Relaxed structures: CoNiB

In CoNiB, a fraction x of the Ni atoms was replaced by Pt. Every composition used one cell of 12 atoms with 4 of these sites, and the atoms and the lattice relaxed.

Co2NiPtB2 (Fmm2), spin-polarized, relaxed in PBEsol (VASP):
{"group": "Fmm2", "cell": {"a": 4.343, "b": 7.193, "c": 7.184}, "sites": [["B", "8b", 0.25, 0.25, 0.2564], ["Co", "8c", 0, 0.1693, 0.4986], ["Ni", "4a", 0, 0, 0.8264], ["Pt", "4a", 0, 0, 0.1637]]}
